Trigonal GeGa2S4 from first principles

This crystal was modelled from GeGa2Te4 (R-3m; itself made from GeBi2Te4 by substitution) by replacing Te by S.

Method
We optimised the atoms and lattice with plane-wave rev-vdW-DF2 in VASP, keeping the symmetry.

Computing times, on virtual CPUs of a shared server
Method | k-points | One run
rev-vdW-DF2 (VASP) | 12×12×12 | 3 min on 4 CPUs
r2SCAN+rVV10 (VASP) | 12×12×12 | 9.9 min on 6 CPUs
One run is the wall time to compute the 7-atom cell from scratch, at fixed geometry with those k-points, plus any analysis of its bands, orbitals and charges, which differs between methods.

A machine-learned potential finds that this structure, once disturbed, distorts and gains at least 26 meV per atom. The density of states is a broadened average over interpolated bands, and can be 20% or more from the value at the Fermi level itself. The formation energy's elemental references include the S8 molecule.

Structure
The crystal is trigonal (R-3m). Its primitive cell in POSCAR format:
GeGa2S4
1.0
0 3.1352 1.8101
0 0 -3.6203
-11.8368 -1.0451 1.8101
Ga Ge S
2 1 4
Direct
0.574 0.148 0.7219
0.426 0.852 0.2781
0 0 0
0.8758 0.7516 0.6273
0.1242 0.2484 0.3727
0.7113 0.4227 0.134
0.2887 0.5773 0.866

Properties
Property | rev-vdW-DF2
Formation energy (eV/atom) | −0.561
Volume per atom (Å³) | 19.19
Density of states at E_F (states/eV per atom) | 0.14

It has no band gap in rev-vdW-DF2.